Computed properties of Ba2SbNbO6 (C2/m)

Ba2SbNbO6 was built from Ba2BiNbO6 (C2/m) by replacing Bi by Sb.

Method
r2SCAN: meta-GGA DFT (our DFT code), gave the structure
HSE06: hybrid DFT (VASP), at the r2SCAN geometry
PBEsol: plane-wave DFT (our DFT code), relaxed for itself
MACE-MPA-0+D3(BJ): machine-learned potential, relaxed for itself

Computing times, on virtual CPUs of a shared AMD EPYC server
Method | k-points | One run
r2SCAN (our DFT code) | 5×5×5 | 64 s on 1 CPU
PBEsol (our DFT code) | 5×5×5 | 36 s on 1 CPU
SCAN+rVV10 (VASP) | 5×5×5 | not given
r2SCAN+D3(BJ)-ATM (our DFT code) | 5×5×5 | 30 s on 1 CPU
DD-RSH-CAM (our DFT code) | 3×3×3 | 53 s on 1 CPU
HSE06 (VASP) | 3×3×3 | not given
MACE-MPA-0+D3(BJ) | n/a | under 1 s on 1 CPU
One run is the wall time to compute the 10-atom cell from scratch, at fixed geometry with those k-points, plus any analysis of its bands, orbitals and charges, which differs between methods. One run of DD-RSH-CAM (our DFT code) leaves out the run for its permittivity. Semilocal runs correct the energies, forces and stresses of HSE06 (VASP) for a coarse k-mesh, and a single run's time leaves them out.

A machine-learned potential finds that this structure, once disturbed, distorts and gains at least 37 meV per atom. Spin-orbit coupling is left out of the properties listed below, though the crystal holds Sb. The HSE06 k-mesh is coarse, which can put its gap about 0.05 eV off.

Structure
Monoclinic, C2/m (No. 12), with a = 10.384 Å, b = 5.989 Å, c = 6.048 Å, β = 125.4°
O 4i (0.2672, 0, 0.214), 8j (0.0280, 0.265, 0.297)
Nb 2d (0, 1/2, 1/2)
Ba 4i (0.2495, 0, 0.747)
Sb 2a (0, 0, 0)

Nb has 6 O at 2.00 Å; Sb has 6 O at 2.28 Å.

Properties
Property | Method and value
Band gap (eV) | r2SCAN gives 1.48, HSE06 gives 2.21, PBEsol gives 1.20
Formation energy (eV/atom) | r2SCAN gives −2.655, PBEsol gives −2.532, MACE-MPA-0+D3(BJ) gives −2.637
Volume per atom (Å³) | r2SCAN gives 15.34, PBEsol gives 15.07, MACE-MPA-0+D3(BJ) gives 15.61
Bulk modulus (GPa) | PBEsol gives 135, MACE-MPA-0+D3(BJ) gives 127
Harmonic-mean electron mass (m_e) | PBEsol gives 0.450
Mean electronic permittivity | r2SCAN gives 6.17

In r2SCAN the gap is nearly direct; the valence edge is mainly O p and Sb s.

Stability
At 0 K, r2SCAN finds it unstable, with imaginary vibration at the zone centre (down to 203i cm⁻¹).